Relaxed structures: Bi2Se3

In Bi2Se3, a fraction x of the Bi atoms was replaced by As. Every composition used one cell of 20 atoms with 8 of these sites, and the atoms and the lattice relaxed.

Bi2Se3 (Pnma), unstable to distortion according to a learned potential, relaxed in HSE06:
{"group": "Pnma", "cell": {"a": 12.543, "b": 4.114, "c": 11.598}, "sites": [["Bi", "4c", 0.0275, 0.25, 0.1699], ["Bi", "4c", 0.146, 0.75, 0.463], ["Se", "4c", 0.049, 0.25, 0.6336], ["Se", "4c", 0.1259, 0.75, 0.0493], ["Se", "4c", 0.2094, 0.25, 0.3077]]}

Bi5As3Se12 (Pm), unstable to distortion according to a learned potential, relaxed in PBEsol (doubtful: it relaxed to a cell whose proportions differ from the given one's by over 8%):
{"group": "Pm", "cell": {"a": 11.3, "b": 3.96, "c": 11.798, "beta": 90.17}, "sites": [["As", "1a", 0.0491, 0, 0.6384], ["As", "1a", 0.461, 0, 0.1373], ["As", "1a", 0.8204, 0, 0.9693], ["Bi", "1a", 0.6777, 0, 0.4904], ["Bi", "1b", 0.1627, 0.5, 0.0168], ["Bi", "1b", 0.3374, 0.5, 0.5149], ["Bi", "1b", 0.5393, 0.5, 0.8513], ["Bi", "1b", 0.9588, 0.5, 0.3424], ["Se", "1a", 0.0411, 0, 0.1308], ["Se", "1a", 0.1367, 0, 0.4509], ["Se", "1a", 0.3679, 0, 0.9516], ["Se", "1a", 0.4495, 0, 0.6415], ["Se", "1a", 0.7073, 0, 0.7889], ["Se", "1a", 0.7939, 0, 0.2817], ["Se", "1b", 0.181, 0.5, 0.712], ["Se", "1b", 0.3216, 0.5, 0.2061], ["Se", "1b", 0.5517, 0.5, 0.3732], ["Se", "1b", 0.634, 0.5, 0.062], ["Se", "1b", 0.8767, 0.5, 0.5603], ["Se", "1b", 0.9321, 0.5, 0.8803]]}

Bi5As3Se12 (Pm), unstable to distortion according to a learned potential, relaxed in r2SCAN (doubtful: it relaxed to a cell whose proportions differ from the given one's by over 8%):
{"group": "Pm", "cell": {"a": 11.591, "b": 3.985, "c": 12.488, "beta": 90.23}, "sites": [["As", "1a", 0.0556, 0, 0.629], ["As", "1a", 0.4597, 0, 0.1256], ["As", "1a", 0.8199, 0, 0.954], ["Bi", "1a", 0.6772, 0, 0.4826], ["Bi", "1b", 0.1608, 0.5, 0.0329], ["Bi", "1b", 0.3424, 0.5, 0.5251], ["Bi", "1b", 0.537, 0.5, 0.8597], ["Bi", "1b", 0.9572, 0.5, 0.354], ["Se", "1a", 0.044, 0, 0.1353], ["Se", "1a", 0.1383, 0, 0.4533], ["Se", "1a", 0.3682, 0, 0.952], ["Se", "1a", 0.4511, 0, 0.6402], ["Se", "1a", 0.7014, 0, 0.7931], ["Se", "1a", 0.7977, 0, 0.2913], ["Se", "1b", 0.1793, 0.5, 0.7025], ["Se", "1b", 0.3257, 0.5, 0.1969], ["Se", "1b", 0.5485, 0.5, 0.38], ["Se", "1b", 0.6276, 0.5, 0.056], ["Se", "1b", 0.8743, 0.5, 0.5548], ["Se", "1b", 0.9342, 0.5, 0.8817]]}

Bi3As5Se12 (Pm), unstable to distortion according to a learned potential, relaxed in PBEsol:
{"group": "Pm", "cell": {"a": 10.799, "b": 3.853, "c": 12.38, "beta": 90.2}, "sites": [["As", "1a", 0.0382, 0, 0.6324], ["As", "1a", 0.4654, 0, 0.1236], ["As", "1a", 0.6686, 0, 0.4704], ["As", "1a", 0.8227, 0, 0.9538], ["As", "1b", 0.3287, 0.5, 0.5541], ["Bi", "1b", 0.1545, 0.5, 0.0297], ["Bi", "1b", 0.538, 0.5, 0.842], ["Bi", "1b", 0.9666, 0.5, 0.3572], ["Se", "1a", 0.0202, 0, 0.1367], ["Se", "1a", 0.1525, 0, 0.464], ["Se", "1a", 0.3606, 0, 0.9499], ["Se", "1a", 0.4541, 0, 0.6347], ["Se", "1a", 0.7137, 0, 0.7776], ["Se", "1a", 0.7866, 0, 0.2991], ["Se", "1b", 0.1859, 0.5, 0.7104], ["Se", "1b", 0.3316, 0.5, 0.2039], ["Se", "1b", 0.5447, 0.5, 0.3927], ["Se", "1b", 0.6485, 0.5, 0.0406], ["Se", "1b", 0.8698, 0.5, 0.5589], ["Se", "1b", 0.9489, 0.5, 0.8685]]}

Bi3As5Se12 (Pm), unstable to distortion according to a learned potential, relaxed in r2SCAN:
{"group": "Pm", "cell": {"a": 11.446, "b": 3.874, "c": 12.648, "beta": 90.27}, "sites": [["As", "1a", 0.0357, 0, 0.6259], ["As", "1a", 0.4643, 0, 0.12], ["As", "1a", 0.6721, 0, 0.4506], ["As", "1a", 0.8206, 0, 0.9447], ["As", "1b", 0.3225, 0.5, 0.5687], ["Bi", "1b", 0.1602, 0.5, 0.0375], ["Bi", "1b", 0.5378, 0.5, 0.8518], ["Bi", "1b", 0.9701, 0.5, 0.3624], ["Se", "1a", 0.0381, 0, 0.1401], ["Se", "1a", 0.1407, 0, 0.4619], ["Se", "1a", 0.3673, 0, 0.9505], ["Se", "1a", 0.4437, 0, 0.6362], ["Se", "1a", 0.7057, 0, 0.783], ["Se", "1a", 0.798, 0, 0.2971], ["Se", "1b", 0.1805, 0.5, 0.7082], ["Se", "1b", 0.3316, 0.5, 0.1966], ["Se", "1b", 0.5519, 0.5, 0.3858], ["Se", "1b", 0.636, 0.5, 0.0442], ["Se", "1b", 0.88, 0.5, 0.5589], ["Se", "1b", 0.9434, 0.5, 0.8759]]}

BiAs7Se12 (Pm), unstable to distortion according to a learned potential, relaxed in PBEsol:
{"group": "Pm", "cell": {"a": 10.536, "b": 3.763, "c": 12.252, "beta": 90.31}, "sites": [["As", "1a", 0.4555, 0, 0.8722], ["As", "1a", 0.6584, 0, 0.5488], ["As", "1a", 0.8286, 0, 0.0384], ["As", "1b", 0.1654, 0.5, 0.9648], ["As", "1b", 0.3347, 0.5, 0.4571], ["As", "1b", 0.5417, 0.5, 0.1311], ["As", "1b", 0.9585, 0.5, 0.6252], ["Bi", "1a", 0.0321, 0, 0.3479], ["Se", "1a", 0.0443, 0, 0.8748], ["Se", "1a", 0.144, 0, 0.5478], ["Se", "1a", 0.3621, 0, 0.051], ["Se", "1a", 0.4677, 0, 0.3777], ["Se", "1a", 0.6931, 0, 0.2043], ["Se", "1a", 0.8143, 0, 0.7071], ["Se", "1b", 0.2156, 0.5, 0.2801], ["Se", "1b", 0.3064, 0.5, 0.801], ["Se", "1b", 0.5362, 0.5, 0.6363], ["Se", "1b", 0.6421, 0.5, 0.9545], ["Se", "1b", 0.8426, 0.5, 0.4541], ["Se", "1b", 0.9567, 0.5, 0.1258]]}

BiAs7Se12 (Pm), unstable to distortion according to a learned potential, relaxed in r2SCAN:
{"group": "Pm", "cell": {"a": 11.563, "b": 3.768, "c": 12.341, "beta": 90.84}, "sites": [["As", "1a", 0.4613, 0, 0.8788], ["As", "1a", 0.6709, 0, 0.5687], ["As", "1a", 0.8173, 0, 0.0535], ["As", "1b", 0.1766, 0.5, 0.946], ["As", "1b", 0.3262, 0.5, 0.4357], ["As", "1b", 0.5398, 0.5, 0.1279], ["As", "1b", 0.9634, 0.5, 0.6216], ["Bi", "1a", 0.0259, 0, 0.3536], ["Se", "1a", 0.0616, 0, 0.8689], ["Se", "1a", 0.1219, 0, 0.5528], ["Se", "1a", 0.38, 0, 0.0559], ["Se", "1a", 0.4495, 0, 0.3735], ["Se", "1a", 0.6866, 0, 0.2038], ["Se", "1a", 0.8218, 0, 0.7059], ["Se", "1b", 0.1982, 0.5, 0.2795], ["Se", "1b", 0.3185, 0.5, 0.8031], ["Se", "1b", 0.5561, 0.5, 0.6437], ["Se", "1b", 0.6248, 0.5, 0.9524], ["Se", "1b", 0.8588, 0.5, 0.452], ["Se", "1b", 0.9411, 0.5, 0.1225]]}

As2Se3 (Pnma), unstable to distortion according to a learned potential, relaxed in HSE06:
{"group": "Pnma", "cell": {"a": 12.746, "b": 3.706, "c": 11.339}, "sites": [["As", "4c", 0.0564, 0.25, 0.1714], ["As", "4c", 0.1203, 0.75, 0.4613], ["Se", "4c", 0.048, 0.25, 0.6267], ["Se", "4c", 0.1313, 0.75, 0.0539], ["Se", "4c", 0.1948, 0.25, 0.3174]]}

As2Se3 (Pnma), unstable to distortion according to a learned potential, relaxed in PBEsol:
{"group": "Pnma", "cell": {"a": 11.96, "b": 3.719, "c": 10.622}, "sites": [["As", "4c", 0.0386, 0.25, 0.1659], ["As", "4c", 0.1314, 0.75, 0.4567], ["Se", "4c", 0.0508, 0.25, 0.6397], ["Se", "4c", 0.1297, 0.75, 0.0432], ["Se", "4c", 0.2064, 0.25, 0.3068]]}

As2Se3 (Pnma), unstable to distortion according to a learned potential, relaxed in r2SCAN:
{"group": "Pnma", "cell": {"a": 12.17, "b": 3.721, "c": 11.63}, "sites": [["As", "4c", 0.0569, 0.25, 0.1746], ["As", "4c", 0.1252, 0.75, 0.4606], ["Se", "4c", 0.0543, 0.25, 0.6222], ["Se", "4c", 0.1332, 0.75, 0.0583], ["Se", "4c", 0.2026, 0.25, 0.3162]]}
